Relaxed structures: VS2

Sheets with different numbers of (0001) layers were taken from layered VS2, stacked as in the bulk. Each sheet stands free in vacuum, and its atoms and in-plane lattice relaxed.

A sheet of VS2 (P-3m1), 4 layers, relaxed in PBE+D3(BJ) (VASP):
12
Lattice="3.1359 0 0 -1.568 2.7158 0 0 0 32.7833" pbc="T T F"
S 1.568 0.905 6.476
V 0 0 7.964
S 0 1.811 9.424
S 1.568 0.905 12.116
V 0 0 13.587
S 0 1.811 15.054
S 1.568 0.905 17.729
V 0 0 19.197
S 0 1.811 20.667
S 1.568 0.905 23.359
V 0 0 24.819
S 0 1.811 26.307
